Tetragonal LaRhAu2 from first principles

The starting structure is a calculated one from the Alexandria database (agm003170986).

How was it computed?
r2SCAN: meta-GGA DFT (our DFT code), gave the structure
HSE06: hybrid DFT (our DFT code), relaxed for itself
PBEsol: plane-wave DFT (our DFT code), relaxed for itself
PET-OMat-S: machine-learned potential, relaxed for itself

Computing times, on virtual CPUs of a shared AMD EPYC server
Method | k-points | One run
r2SCAN (our DFT code) | 9×9×9 | 35 s on 1 CPU
r2SCAN (GPAW) | 9×9×9 | not given
PBEsol (our DFT code) | 9×9×9 | 18 s on 1 CPU
r2SCAN+SOC (our DFT code) | 9×9×9 | 56 s on 1 CPU
mBEEF (VASP) | 9×9×9 | not given
HSE06 (our DFT code) | 7×7×7 | 50 s on 2 CPUs
PET-OMat-S | n/a | under 1 s on 1 CPU
One run is the wall time to compute the 4-atom cell from scratch, at fixed geometry with those k-points, plus any analysis of its bands, orbitals and charges, which differs between methods.

The Fermi velocity is from interpolated bands, which at times puts it 10 to 20% too low. HSE06 tends to make a metal's bands too wide and its moments too large, so a GGA is often nearer to measurement. The density of states is a broadened average over interpolated bands, and can be 20% or more from the value at the Fermi level itself.

Where are the atoms?
The crystal is tetragonal (I4/mmm). Its primitive cell in POSCAR format:
LaRhAu2
1.0
-4.0325 0 0
0 4.0325 0
2.0162 -2.0162 -4.8687
Rh La Au
1 1 2
Direct
0.5 0.5 0
0 0 0
0.75 0.25 0.5
0.25 0.75 0.5

What does the calculation predict?
Property | Method and value
Formation energy (eV/atom) | r2SCAN gives −0.622, HSE06 gives −0.675, PBEsol gives −0.564, PET-OMat-S gives −0.608
Volume per atom (Å³) | r2SCAN gives 19.79, HSE06 gives 19.70, PBEsol gives 19.09, PET-OMat-S gives 20.15
Bulk modulus (GPa) | HSE06 gives 119, PBEsol gives 132, PET-OMat-S gives 114
Density of states at E_F (states/eV per atom) | r2SCAN gives 0.21, HSE06 gives 0.17, PBEsol gives 0.20
Shear modulus (GPa) | PBEsol gives 37, PET-OMat-S gives 35
Highest phonon at Γ (cm⁻¹) | HSE06 gives 156, PBEsol gives 162, PET-OMat-S gives 146
Mean Fermi velocity (10⁵ m/s) | r2SCAN gives 6.6, HSE06 gives 7.2, PBEsol gives 6.5

It has no band gap in r2SCAN. It has none in HSE06 either.

What is known of its stability?
At 0 K, PBEsol finds no imaginary vibration at the zone centre.